Relaxed structures from a DFT study of P on Si's site in Si3N4 (P31c)

They can include metastable forms and reference structures, such as a clean host or a free molecule. Learned potentials proposed many of the starting structures, and made any amorphous part.

A periodic cell (N96PSi71, charge -4, atomic moments summing to 0.6 μB), relaxed in r2SCAN:
168
Lattice="0 13.4278 0 11.6288 6.7139 0 -3.8763 6.7139 -11.2395" pbc="T T T"
Si -1.354 16.856 -11.238
N -2.307 13.326 -11.113
N 5.065 17.811 -11.125
N -2.596 8.791 -11.009
N 1.246 11.359 -11.036
N 5.306 13.433 -11.031
N 1.189 15.576 -11.031
N -2.64 18.008 -11.03
N 1.366 20.136 -11.038
N 4.971 22.384 -10.97
N 2.673 9.536 -9.676
N -1.675 11.098 -9.715
N 2.855 13.137 -9.703
N -1.179 16.036 -9.707
N 6.621 16.028 -9.736
N 2.158 17.855 -9.718
N 7.28 19.404 -9.685
N -1.054 19.831 -9.709
P 5.504 19.864 -9.663
N 6.054 24.568 -9.731
Si 1.317 12.326 -9.6
Si -1.644 12.85 -9.595
Si 6.12 12.862 -9.607
N 0.008 13.439 -9.589
N 7.755 13.42 -9.6
Si 0.313 15.137 -9.595
Si 8.068 15.125 -9.609
Si -2.576 19.001 -9.606
Si 2.204 19.603 -9.596
N 3.638 20.404 -9.534
Si 4.098 21.999 -9.496
N 3.895 15.676 -8.756
N 7.684 22.355 -8.768
N -0.025 8.954 -8.724
Si 5.468 16.422 -8.459
Si 7.452 20.609 -8.496
Si -0.259 7.26 -8.415
Si 1.527 9.651 -8.421
Si -1.374 9.994 -8.423
Si 3.67 14.01 -8.435
Si -2.365 16.27 -8.444
Si 2.575 16.747 -8.444
Si 6.363 23.438 -8.435
N -2.635 8.821 -8.214
N 1.162 11.33 -8.2
N 5.294 13.435 -8.213
N -2.411 13.532 -8.216
N 1.266 15.565 -8.226
N -2.691 17.979 -8.232
N 1.34 20.12 -8.182
N 5.117 17.988 -8.111
N 4.989 22.469 -8.09
N -1.063 7.021 -6.882
N 2.147 9.031 -6.907
N -1.18 10.825 -6.892
N 6.601 10.829 -6.899
N 2.853 13.745 -6.902
N 6.091 15.727 -6.916
N -1.708 15.769 -6.895
N 2.695 17.546 -6.893
N 6.754 20.491 -6.867
Si 2.24 7.279 -6.818
Si 8.069 11.73 -6.8
Si 0.285 11.757 -6.777
N 7.747 13.422 -6.8
N 0.005 13.461 -6.763
Si -1.633 14.037 -6.788
Si 6.123 14.018 -6.8
Si 1.327 14.576 -6.801
Si 9.041 14.562 -6.78
Si 4.224 18.433 -6.819
N 3.869 20.151 -6.769
Si 5.191 21.265 -6.842
N 3.864 11.193 -5.938
N -0.006 17.92 -5.92
N 7.741 17.919 -5.912
Si -0.234 6.18 -5.604
Si 2.515 10.152 -5.636
Si 5.441 10.526 -5.645
Si 3.66 12.882 -5.63
Si -1.36 16.892 -5.628
Si 6.377 16.87 -5.64
Si 1.571 17.27 -5.629
Si 9.305 17.252 -5.606
Si 7.529 19.61 -5.619
N 1.413 6.704 -5.412
N 5.091 8.842 -5.408
N 1.241 11.325 -5.407
N 9.005 11.343 -5.418
N 5.297 13.408 -5.411
N 1.21 15.579 -5.407
N 8.939 15.571 -5.412
N 5.092 18.015 -5.363
N 9.184 20.125 -5.4
N -1.161 2.622 -4.112
N -1.032 6.417 -4.065
N 2.715 9.335 -4.102
N 6.052 11.117 -4.114
N 2.857 13.126 -4.095
N 6.587 16.044 -4.098
N 2.176 17.832 -4.083
N 9.967 17.827 -4.097
N 6.723 19.839 -4.076
Si 2.234 6.146 -3.992
N 3.869 6.71 -3.978
Si 4.193 8.408 -4.004
Si 1.323 12.311 -3.978
Si 9.054 12.323 -3.973
Si 6.132 12.856 -3.985
N 0.006 13.434 -3.97
N 7.746 13.439 -3.99
Si 0.311 15.139 -3.985
Si 5.192 19.015 -3.978
Si 10.005 19.547 -3.987
Si 8.095 15.151 -3.918
N 7.755 8.945 -3.14
N 0.002 8.97 -3.106
N 3.887 15.664 -3.132
Si -0.271 7.3 -2.762
Si 7.54 7.265 -2.815
Si 1.57 9.603 -2.819
Si 9.331 9.604 -2.82
Si 6.397 9.99 -2.838
Si 3.677 13.977 -2.814
Si 5.47 16.314 -2.81
Si 2.539 16.699 -2.818
Si 10.215 16.655 -2.797
N 1.418 6.766 -2.621
N 5.118 8.829 -2.62
N 1.231 11.295 -2.596
N 8.913 11.272 -2.649
N 5.319 13.459 -2.592
N 1.262 15.532 -2.606
N 9.011 15.526 -2.59
N 5.107 18.006 -2.586
N 9.171 20.133 -2.603
N 10.016 8.975 -1.351
N 2.765 4.068 -1.283
N 6.743 7.067 -1.273
N 2.21 9.032 -1.294
N 6.525 10.803 -1.322
N 2.84 13.713 -1.305
N 6.057 15.748 -1.261
N 10.465 17.534 -1.29
Si 4.206 5.027 -1.182
N 3.922 6.729 -1.219
Si 2.295 7.296 -1.225
Si 10.013 7.279 -1.194
Si 5.208 7.864 -1.185
Si 0.31 11.707 -1.18
N 0.011 13.404 -1.172
N 10.699 13.687 -1.192
Si 1.318 14.534 -1.181
Si 8.06 11.635 -1.143
N 7.752 13.347 -1.113
Si 6.168 13.999 -1.144
N 0.073 4.339 -0.491
Si 9.18 14.133 -0.454
N 7.742 17.968 -0.362
N 3.854 11.188 -0.308
Si 11.589 12.708 -0.054
Si 1.612 3.767 -0.016
Si 7.537 6.205 0
Si 10.257 10.142 -0.037
Si 5.44 10.554 -0.006
Si 3.634 12.877 -0.008
Si 6.409 16.915 -0.019
Si 9.298 17.274 -0.037

A periodic cell (N48PSi35, charge -4, atomic moments summing to 0.6 μB), relaxed in r2SCAN:
84
Lattice="3.8763 -6.7139 5.6197 -7.7525 0 5.6197 -3.8763 -6.7139 -5.6197" pbc="T T T"
N -3.885 -6.743 -3.972
N -2.741 -8.93 -2.644
N -6.348 -6.735 -2.587
N -2.638 -4.652 -2.589
N -1.617 -11.127 -1.284
N -5.145 -9.313 -1.327
N -8.783 -6.422 -1.267
N -1.007 -6.419 -1.314
N -5.559 -4.442 -1.279
N -1.197 -2.625 -1.31
Si -3.587 -8.522 -1.152
N -3.874 -6.779 -1.185
Si -5.491 -6.167 -1.177
Si -2.546 -5.664 -1.131
Si -1.44 -9.983 0.005
Si -6.223 -9.639 -0.017
Si -7.982 -7.295 -0.004
Si -5.284 -3.246 -0.045
Si -2.352 -2.874 -0.037
Si -0.307 -7.336 0.074
N -2.838 -9.134 0.158
N -6.344 -6.775 0.19
N -2.727 -4.538 0.178
N -1.169 -10.847 1.532
N -5.613 -9.056 1.514
N -8.799 -7.058 1.521
N -5.071 -4.018 1.512
N -1.71 -2.328 1.499
Si 0.293 -11.741 1.643
Si -10.338 -7.888 1.641
Si -5.459 -7.319 1.598
P -2.15 -7.107 1.57
N -3.92 -6.613 1.587
Si -3.612 -4.952 1.633
Si -1.639 -0.6 1.653
N -0.02 -7.609 1.777
N -3.887 -11.225 2.497
N -7.769 -4.489 2.469
N -0.083 -4.541 2.506
Si -4.11 -12.895 2.815
Si -2.319 -10.484 2.8
Si -5.229 -10.172 2.79
Si -0.294 -6.299 2.824
Si -7.971 -6.186 2.792
Si 1.518 -3.938 2.825
Si -6.21 -3.81 2.786
Si -9.14 -3.47 2.773
Si -1.4 -3.461 2.797
N -6.323 -6.692 2.948
N -6.514 -11.364 2.997
N -6.58 -2.135 3.03
N -2.664 -8.907 3.133
N 1.503 -6.519 3.119
N -2.754 -4.497 3.064
N -5.094 -9.352 4.323
N -5.589 -4.408 4.304
Si -6.44 -12.318 4.448
Si -3.582 -8.45 4.415
N -3.886 -6.73 4.406
N -1.031 -6.355 4.43
Si -5.507 -6.163 4.387
Si -2.59 -5.608 4.41
Si -7.472 -1.716 4.441
Si 2.287 -6.099 4.507
N -7.818 -9.01 5.195
N -0.04 -8.915 5.298
N -3.924 -2.266 5.305
Si -6.254 -9.612 5.588
Si -5.265 -3.313 5.612
Si -0.244 -7.233 5.653
N -6.343 -6.757 5.698
N -6.545 -11.324 5.837
N -2.735 -4.606 5.824
N -6.543 -2.151 5.819
N -2.7 -8.841 5.861
N 1.419 -6.735 5.87
N -5.567 -9.093 7.112
N -5.083 -4.122 7.138
N -1.072 -7.047 7.184
Si -2.667 -7.827 7.252
Si -5.868 -7.344 7.278
N -3.998 -6.754 7.265
Si -3.631 -5.084 7.252
N -3.855 -6.736 10.126

A periodic cell (N48PSi35, charge -4, atomic moments summing to 0.6 μB), relaxed in r2SCAN:
84
Lattice="3.8763 -6.7139 5.6197 -7.7525 0 5.6197 -3.8763 -6.7139 -5.6197" pbc="T T T"
N -3.852 -6.742 -3.969
N -2.638 -8.873 -2.618
N -6.325 -6.765 -2.584
N -2.613 -4.638 -2.601
N -1.577 -11.147 -1.314
N -5.077 -9.307 -1.329
N -8.764 -6.409 -1.276
N -1.042 -6.421 -1.263
N -1.164 -2.613 -1.295
N -3.833 -6.816 -1.167
N -5.43 -4.621 -1.24
Si -3.514 -8.518 -1.128
Si -5.46 -6.283 -1.128
Si -2.582 -5.629 -1.145
Si -1.401 -10.001 0.031
Si -6.19 -9.665 -0.05
Si -7.981 -7.301 -0.005
Si -2.331 -2.862 -0.025
Si -0.296 -7.293 0.083
N -2.712 -9.048 0.17
N -6.36 -6.815 0.228
N -2.682 -4.532 0.169
N -5.093 -3.903 1.436
N -1.13 -10.897 1.526
N -5.62 -9.065 1.504
N -8.786 -7.035 1.526
N -1.641 -2.317 1.491
Si 0.339 -11.758 1.627
Si -10.305 -7.869 1.644
N -0.975 -6.93 1.558
N -4.062 -6.472 1.588
Si -3.674 -4.838 1.569
Si -1.609 -0.595 1.642
Si -5.517 -7.325 1.678
P -2.912 -7.478 2.419
N -3.802 -11.164 2.54
N -7.764 -4.482 2.482
N 0.031 -4.453 2.525
Si -6.187 -3.777 2.734
Si -4.062 -12.857 2.821
Si -5.189 -10.143 2.796
Si -7.994 -6.178 2.83
Si -0.181 -6.163 2.8
Si 1.612 -3.836 2.817
Si -9.112 -3.452 2.799
Si -1.356 -3.446 2.791
Si -2.17 -10.62 2.898
N -6.462 -11.34 2.976
N 1.463 -6.699 3.044
N -2.694 -4.505 2.961
N -6.386 -6.74 3.058
N -6.548 -2.108 3.055
N -2.118 -9.165 3.708
Si -2.602 -5.754 4.218
N -5.052 -9.366 4.339
N -5.643 -4.386 4.3
Si -6.418 -12.299 4.424
Si -3.562 -8.37 4.352
N -0.922 -6.291 4.384
Si 2.286 -6.136 4.448
Si -5.578 -6.124 4.484
Si -7.439 -1.709 4.457
N -4.012 -6.643 4.686
Si -1.496 -9.818 5.318
N -7.769 -8.978 5.344
N 0.014 -8.878 5.322
N -3.901 -2.266 5.27
Si -6.189 -9.605 5.608
Si -0.201 -7.202 5.63
Si -5.236 -3.304 5.586
N -2.674 -4.624 5.739
N -6.515 -11.312 5.828
N -6.507 -2.134 5.833
N -2.763 -8.748 5.926
N -6.381 -6.745 5.856
N 1.465 -6.712 5.853
N -5.022 -4.102 7.124
N -5.584 -9.034 7.157
N -1.017 -6.982 7.174
Si -3.529 -5.022 7.184
Si -2.569 -7.804 7.284
Si -5.513 -7.287 7.251
N -3.889 -6.693 7.348
N -3.843 -6.726 10.109

A periodic cell (N48PSi35, charge +1), relaxed in HSE06:
84
Lattice="3.8763 -6.7139 5.6197 -7.7525 0 5.6197 -3.8763 -6.7139 -5.6197" pbc="T T T"
N -3.874 -6.713 -3.966
N -2.67 -8.853 -2.576
N -6.33 -6.673 -2.596
N -2.622 -4.594 -2.597
N -1.716 -11.111 -1.267
N -5.023 -9.343 -1.265
N -8.777 -6.402 -1.274
N -1.031 -6.412 -1.285
N -5.572 -4.382 -1.289
N -1.155 -2.617 -1.279
Si -3.575 -8.397 -1.171
Si -5.512 -6.121 -1.17
Si -2.556 -5.581 -1.177
N -3.878 -6.7 -1.147
Si -1.33 -10.001 0.002
Si -6.185 -9.603 0.001
Si -7.971 -7.264 0.001
Si -0.23 -7.272 -0.023
Si -5.217 -3.279 0.002
Si -2.293 -2.883 0.003
N -6.315 -6.739 0.221
N -2.654 -4.578 0.217
N -2.616 -8.781 0.262
N -1.155 -10.807 1.53
N -5.555 -9.033 1.53
N -1.094 -7.053 1.537
N -8.776 -7.021 1.534
N -5.033 -4.134 1.525
N -1.684 -2.312 1.54
Si 0.323 -11.728 1.641
Si -10.309 -7.836 1.646
P -2.558 -7.841 1.63
Si -5.507 -7.311 1.644
N -3.812 -6.764 1.643
Si -3.537 -5.006 1.639
Si -1.629 -0.576 1.643
N -3.88 -11.182 2.493
N -7.748 -4.476 2.497
N -0.009 -4.489 2.49
Si -4.104 -12.873 2.81
Si -2.306 -10.557 2.791
Si -5.235 -10.161 2.808
Si -7.97 -6.159 2.801
Si -0.242 -6.162 2.832
Si -6.177 -3.831 2.811
Si 1.563 -3.83 2.809
Si -9.093 -3.435 2.808
Si -1.345 -3.438 2.812
N -6.508 -11.316 3.027
N -2.683 -8.817 2.953
N -6.315 -6.681 3.023
N 1.399 -6.696 3.027
N -2.618 -4.611 3.03
N -6.546 -2.142 3.016
N -5.03 -9.329 4.332
N -1.046 -6.429 4.347
N -5.563 -4.395 4.347
Si -3.571 -8.399 4.449
N -3.888 -6.708 4.448
Si -7.435 -1.7 4.449
Si -6.437 -12.309 4.451
Si -5.519 -6.123 4.464
Si 2.236 -6.141 4.455
Si -2.566 -5.59 4.464
N -7.754 -8.952 5.308
N 0.006 -8.959 5.319
N -3.873 -2.235 5.31
Si -6.173 -9.602 5.618
Si -0.226 -7.275 5.63
Si -5.223 -3.269 5.625
N -6.554 -11.284 5.83
N -2.614 -8.819 5.813
N -6.357 -6.73 5.848
N 1.416 -6.742 5.839
N -2.675 -4.574 5.841
N -6.501 -2.109 5.839
N -5.561 -9.026 7.147
N -1.035 -7.014 7.154
N -5.042 -4.095 7.157
Si -2.565 -7.834 7.256
Si -5.515 -7.294 7.266
N -3.887 -6.715 7.259
Si -3.57 -5.013 7.265
N -3.882 -6.712 10.07

A periodic cell (N48PSi35, net moment 1 μB), relaxed in HSE06:
84
Lattice="3.8763 -6.7139 5.6197 -7.7525 0 5.6197 -3.8763 -6.7139 -5.6197" pbc="T T T"
N -3.874 -6.715 -3.969
N -6.336 -6.686 -2.599
N -2.624 -4.597 -2.596
N -2.66 -8.837 -2.541
N -8.796 -6.424 -1.289
N -1.026 -6.407 -1.294
N -5.582 -4.4 -1.283
N -1.159 -2.617 -1.275
N -1.723 -11.085 -1.232
N -5.01 -9.338 -1.249
N -3.884 -6.698 -1.173
Si -5.517 -6.135 -1.169
Si -2.559 -5.588 -1.173
Si -3.546 -8.39 -1.092
Si -0.198 -7.284 -0.05
Si -1.368 -9.941 0.046
Si -6.192 -9.626 -0.008
Si -7.997 -7.285 -0.012
Si -5.226 -3.278 -0.008
Si -2.3 -2.885 0.005
N -6.36 -6.75 0.196
N -2.666 -4.573 0.214
N -2.594 -8.698 0.346
N -1.157 -10.813 1.538
N -5.586 -9.043 1.526
N -8.786 -7.026 1.528
N -0.959 -7.043 1.503
N -5.043 -4.094 1.528
N -1.683 -2.312 1.54
Si 0.319 -11.729 1.64
Si -5.531 -7.311 1.611
N -3.906 -6.714 1.56
Si -3.569 -5 1.633
Si -1.625 -0.58 1.645
Si -10.314 -7.842 1.667
P -2.505 -7.668 1.842
N -3.896 -11.214 2.475
N -7.755 -4.47 2.491
N 0.008 -4.46 2.499
Si -4.111 -12.895 2.804
Si -2.325 -10.58 2.791
Si -5.234 -10.167 2.798
Si -7.977 -6.156 2.792
Si -0.202 -6.143 2.81
Si -6.185 -3.824 2.81
Si 1.577 -3.811 2.835
Si -9.101 -3.434 2.81
Si -1.339 -3.428 2.824
N -6.511 -11.325 3.017
N -2.706 -8.89 2.995
N -6.33 -6.686 3.004
N 1.441 -6.662 3.019
N -2.625 -4.589 3.015
N -6.554 -2.138 3.029
N -5.037 -9.354 4.334
N -0.994 -6.402 4.344
N -5.568 -4.405 4.339
Si -6.441 -12.307 4.446
N -3.879 -6.735 4.425
Si -5.499 -6.14 4.429
Si -2.55 -5.629 4.405
Si -3.573 -8.433 4.45
Si 2.243 -6.114 4.464
Si -7.441 -1.697 4.46
N -7.747 -8.968 5.285
N 0.001 -8.958 5.307
N -3.886 -2.255 5.3
Si -6.179 -9.614 5.615
Si -0.214 -7.271 5.62
Si -5.234 -3.285 5.627
N -6.538 -11.298 5.837
N -2.629 -8.835 5.828
N 1.429 -6.751 5.838
N -6.316 -6.75 5.811
N -2.686 -4.602 5.805
N -6.508 -2.116 5.852
N -5.573 -9.027 7.149
N -1.03 -7.04 7.146
Si -3.564 -5.022 7.245
N -5.038 -4.094 7.166
Si -2.563 -7.845 7.257
Si -5.507 -7.291 7.252
N -3.876 -6.723 7.252
N -3.884 -6.707 10.078

A periodic cell (N48PSi35, charge -1), relaxed in HSE06:
84
Lattice="3.8763 -6.7139 5.6197 -7.7525 0 5.6197 -3.8763 -6.7139 -5.6197" pbc="T T T"
N -3.857 -6.714 -3.974
N -2.674 -8.846 -2.617
N -6.322 -6.678 -2.597
N -2.629 -4.601 -2.599
N -1.647 -11.129 -1.296
N -5.035 -9.315 -1.292
N -8.759 -6.402 -1.272
N -1.048 -6.418 -1.26
N -5.581 -4.362 -1.304
N -1.158 -2.616 -1.285
N -3.887 -6.703 -1.172
Si -5.501 -6.112 -1.176
Si -2.578 -5.596 -1.171
Si -3.525 -8.425 -1.124
Si -1.417 -9.962 -0.002
Si -6.176 -9.664 -0.04
Si -7.956 -7.276 0
Si -0.331 -7.34 0.037
Si -5.231 -3.248 -0.021
Si -2.305 -2.864 -0.007
N -2.608 -8.829 0.181
N -6.318 -6.725 0.215
N -2.695 -4.547 0.192
N -1.158 -10.807 1.527
N -5.589 -9.049 1.515
N -8.771 -7.028 1.528
N -5.07 -4.074 1.509
N -1.668 -2.308 1.52
Si 0.308 -11.727 1.636
Si -10.303 -7.845 1.634
Si -5.493 -7.317 1.628
N -1.027 -7.017 1.631
N -3.874 -6.668 1.646
Si -3.59 -4.939 1.621
Si -1.601 -0.581 1.657
P -2.488 -7.286 2.411
N -3.872 -11.175 2.489
N -7.763 -4.494 2.508
N 0.024 -4.451 2.488
Si -4.085 -12.861 2.818
Si -2.313 -10.486 2.761
Si -5.24 -10.167 2.787
Si -7.984 -6.184 2.823
Si -6.197 -3.838 2.809
Si 1.601 -3.807 2.81
Si -9.103 -3.448 2.809
Si -1.337 -3.422 2.813
Si -0.134 -6.113 2.863
N -6.492 -11.351 2.988
N -6.34 -6.712 3.021
N 1.471 -6.698 3.034
N -2.662 -4.52 3
N -6.548 -2.151 3.026
N -2.732 -8.805 3.066
N -5.07 -9.389 4.349
Si -2.549 -5.739 4.274
N -5.59 -4.417 4.339
Si -6.423 -12.312 4.439
N -0.875 -6.28 4.43
Si -3.647 -8.451 4.534
N -3.974 -6.76 4.547
Si -5.575 -6.155 4.484
Si 2.287 -6.131 4.455
Si -7.428 -1.712 4.453
N -7.761 -8.986 5.322
N -0.003 -8.918 5.318
N -3.866 -2.246 5.296
Si -6.21 -9.629 5.63
Si -5.208 -3.287 5.608
Si -0.175 -7.223 5.657
N -2.697 -4.637 5.742
N -6.541 -11.314 5.835
N 1.478 -6.747 5.849
N -6.485 -2.119 5.824
N -2.639 -8.826 5.86
N -6.418 -6.758 5.863
N -5.561 -9.041 7.145
N -5.022 -4.106 7.137
Si -5.514 -7.303 7.246
N -1.013 -7.023 7.176
Si -3.545 -5.036 7.197
Si -2.55 -7.833 7.276
N -3.879 -6.733 7.27
N -3.847 -6.729 10.077

A periodic cell (N48PSi35, charge -2, net moment 1 μB), relaxed in HSE06:
84
Lattice="3.8763 -6.7139 5.6197 -7.7525 0 5.6197 -3.8763 -6.7139 -5.6197" pbc="T T T"
N -3.862 -6.718 -3.969
N -2.662 -8.841 -2.609
N -6.324 -6.679 -2.593
N -2.625 -4.615 -2.591
N -1.602 -11.128 -1.294
N -5.063 -9.298 -1.307
N -8.779 -6.412 -1.284
N -5.561 -4.395 -1.276
N -1.166 -2.615 -1.278
N -3.887 -6.725 -1.163
N -1.051 -6.41 -1.239
Si -5.504 -6.135 -1.155
Si -3.535 -8.447 -1.119
Si -2.588 -5.604 -1.146
Si -1.413 -9.964 0.014
Si -6.188 -9.67 -0.047
Si -7.991 -7.287 -0.009
Si -0.252 -7.309 0.039
Si -5.245 -3.227 -0.027
Si -2.32 -2.866 -0.006
N -2.666 -8.925 0.174
N -6.377 -6.734 0.2
N -2.719 -4.54 0.198
N -1.152 -10.818 1.543
N -5.61 -9.042 1.51
N -8.794 -7.021 1.525
N -5.073 -3.972 1.526
N -1.672 -2.306 1.515
Si 0.31 -11.73 1.642
Si -10.312 -7.851 1.639
Si -5.554 -7.29 1.627
N -0.848 -7.003 1.617
Si -3.644 -4.919 1.631
N -4.058 -6.543 1.667
Si -1.607 -0.58 1.659
P -2.454 -7.357 2.268
N -3.871 -11.181 2.499
N -7.77 -4.488 2.513
N 0.041 -4.432 2.517
Si -4.086 -12.86 2.817
Si -2.305 -10.503 2.799
Si -5.234 -10.155 2.782
Si -8.012 -6.179 2.836
Si -6.206 -3.817 2.809
Si 1.621 -3.801 2.825
Si -9.111 -3.447 2.815
Si -1.343 -3.424 2.811
Si -0.091 -6.11 2.852
N -6.489 -11.345 2.98
N -6.399 -6.74 3.041
N 1.518 -6.677 3.041
N -2.665 -4.511 2.984
N -6.559 -2.137 3.045
N -2.666 -8.867 3.167
Si -2.536 -5.779 4.194
N -5.076 -9.383 4.35
N -5.59 -4.422 4.325
Si -6.426 -12.3 4.433
N -0.864 -6.285 4.408
Si -5.541 -6.165 4.442
Si -3.626 -8.465 4.526
N -3.949 -6.773 4.52
Si 2.308 -6.121 4.464
Si -7.436 -1.711 4.466
N -7.763 -8.976 5.324
N -0.006 -8.907 5.3
N -3.886 -2.255 5.291
Si -6.212 -9.619 5.628
Si -0.174 -7.216 5.644
Si -5.215 -3.304 5.605
N -2.694 -4.646 5.718
N -6.54 -11.309 5.837
N -6.342 -6.765 5.832
N 1.479 -6.739 5.848
N -6.494 -2.133 5.832
N -2.657 -8.825 5.885
N -5.017 -4.11 7.137
N -5.567 -9.038 7.154
Si -5.492 -7.296 7.246
N -1.004 -7.026 7.172
Si -3.53 -5.034 7.177
Si -2.543 -7.832 7.285
N -3.86 -6.729 7.274
N -3.836 -6.728 10.097

A periodic cell (N48PSi35, charge -3), relaxed in HSE06:
84
Lattice="3.8763 -6.7139 5.6197 -7.7525 0 5.6197 -3.8763 -6.7139 -5.6197" pbc="T T T"
N -3.848 -6.735 -3.983
N -2.657 -8.892 -2.63
N -6.323 -6.757 -2.594
N -2.605 -4.632 -2.614
N -1.622 -11.151 -1.314
N -5.043 -9.323 -1.314
N -8.768 -6.416 -1.279
N -1.053 -6.428 -1.27
N -1.173 -2.598 -1.3
N -3.827 -6.81 -1.188
Si -5.452 -6.284 -1.151
Si -2.59 -5.612 -1.162
N -5.403 -4.617 -1.243
Si -3.495 -8.505 -1.131
Si -6.182 -9.672 -0.055
Si -1.402 -10.01 0.026
Si -7.982 -7.306 -0.006
Si -2.333 -2.847 -0.028
Si -0.352 -7.339 0.052
N -2.632 -8.942 0.177
N -6.352 -6.812 0.21
N -2.673 -4.523 0.165
N -5.106 -3.911 1.443
N -1.135 -10.876 1.537
N -5.565 -9.059 1.496
N -8.786 -7.033 1.524
N -4.003 -6.458 1.545
N -1.635 -2.306 1.484
Si 0.337 -11.75 1.62
Si -10.305 -7.872 1.64
Si -5.495 -7.309 1.63
N -1.1 -6.981 1.58
Si -3.668 -4.798 1.564
Si -1.604 -0.587 1.634
P -2.714 -7.305 2.31
N -3.799 -11.164 2.547
N -7.76 -4.483 2.502
N 0.005 -4.472 2.493
Si -4.06 -12.856 2.825
Si -5.186 -10.156 2.784
Si -7.995 -6.176 2.821
Si -0.208 -6.156 2.821
Si 1.592 -3.852 2.798
Si -6.185 -3.789 2.755
Si -9.104 -3.447 2.801
Si -1.355 -3.425 2.788
Si -2.177 -10.612 2.918
N -6.46 -11.342 2.966
N -6.373 -6.742 3.019
N 1.43 -6.705 3.02
N -2.719 -4.443 2.972
N -6.538 -2.118 3.085
N -2.177 -9.17 3.78
Si -2.596 -5.753 4.167
N -5.044 -9.355 4.322
N -5.61 -4.424 4.304
Si -6.423 -12.306 4.418
N -0.924 -6.287 4.4
Si 2.265 -6.145 4.436
Si -3.542 -8.453 4.503
N -3.992 -6.754 4.547
Si -5.586 -6.17 4.462
Si -7.442 -1.709 4.472
N -7.765 -8.997 5.333
N -0.003 -8.882 5.334
N -3.888 -2.27 5.287
Si -1.492 -9.848 5.363
Si -6.187 -9.609 5.603
Si -0.207 -7.207 5.646
Si -5.224 -3.316 5.584
N -2.708 -4.638 5.713
N -6.518 -11.308 5.814
N 1.459 -6.723 5.845
N -6.494 -2.138 5.832
N -6.426 -6.762 5.855
N -2.769 -8.802 6.01
N -5.579 -9.038 7.145
N -5.032 -4.123 7.119
Si -5.523 -7.296 7.24
N -1.026 -6.977 7.182
Si -3.534 -5.027 7.176
Si -2.564 -7.805 7.329
N -3.899 -6.701 7.315
N -3.857 -6.723 10.09

A periodic cell (N48PSi35, charge -4, net moment 1 μB), relaxed in HSE06:
84
Lattice="3.8763 -6.7139 5.6197 -7.7525 0 5.6197 -3.8763 -6.7139 -5.6197" pbc="T T T"
N -3.855 -6.712 -3.969
N -2.717 -8.901 -2.643
N -6.297 -6.685 -2.577
N -2.575 -4.636 -2.573
N -1.607 -11.134 -1.325
N -5.065 -9.312 -1.293
N -8.771 -6.415 -1.285
N -5.521 -4.419 -1.259
N -1.163 -2.581 -1.275
N -0.938 -6.445 -1.174
Si -3.534 -8.502 -1.126
N -3.857 -6.796 -1.107
Si -5.443 -6.141 -1.142
Si -2.45 -5.987 -0.453
Si -5.238 -3.201 -0.053
Si -1.34 -9.99 -0.004
Si -6.177 -9.591 -0.005
Si -7.995 -7.261 0.017
Si -2.333 -2.837 -0.024
N -2.645 -9.014 0.135
N -6.379 -6.733 0.194
N -2.757 -4.452 0.276
N -1.104 -10.835 1.522
N -5.574 -8.999 1.529
N -5.069 -3.873 1.546
N -1.681 -2.272 1.511
N -0.472 -7.399 1.551
Si -5.555 -7.242 1.64
N -8.794 -7.015 1.559
P -2.245 -6.968 1.583
Si -1.602 -0.546 1.647
Si 0.385 -11.713 1.705
Si -10.321 -7.845 1.656
N -4.117 -6.437 1.684
Si -3.654 -4.838 1.732
N -3.826 -11.182 2.496
N -0.044 -4.499 2.478
N -7.751 -4.443 2.537
Si -4.052 -12.847 2.826
Si -2.243 -10.459 2.808
Si -5.15 -10.117 2.8
Si -0.257 -6.229 2.757
Si 1.548 -3.874 2.806
Si -6.205 -3.761 2.813
Si -9.159 -3.467 2.835
Si -1.367 -3.404 2.805
Si -8.049 -6.113 2.872
N -6.45 -11.301 3.01
N -6.409 -6.694 3.036
N 1.484 -6.63 3.023
N -2.568 -8.885 3.15
N -2.75 -4.37 3.13
N -6.548 -2.087 3.057
N -4.991 -9.325 4.342
N -5.56 -4.385 4.319
Si -6.411 -12.287 4.446
Si -3.493 -8.403 4.406
N -3.82 -6.684 4.413
N -0.966 -6.315 4.377
Si -5.445 -6.135 4.368
Si 2.283 -6.116 4.438
Si -2.53 -5.554 4.386
Si -7.445 -1.68 4.464
N -7.664 -9.069 5.162
N -0.006 -8.867 5.276
N -3.888 -2.234 5.333
Si -6.115 -9.646 5.613
Si -7.771 -7.413 5.568
Si -0.201 -7.197 5.628
Si -5.222 -3.282 5.616
N -6.168 -6.793 5.749
N 1.455 -6.706 5.839
N -2.66 -4.568 5.833
N -6.492 -2.11 5.829
N -6.465 -11.328 5.85
N -2.64 -8.772 5.866
N -5.04 -4.111 7.138
N -5.525 -9.032 7.151
N -0.994 -6.998 7.176
Si -2.538 -7.808 7.275
Si -5.495 -7.295 7.258
N -3.849 -6.693 7.288
Si -3.539 -5 7.26
N -3.843 -6.7 10.096
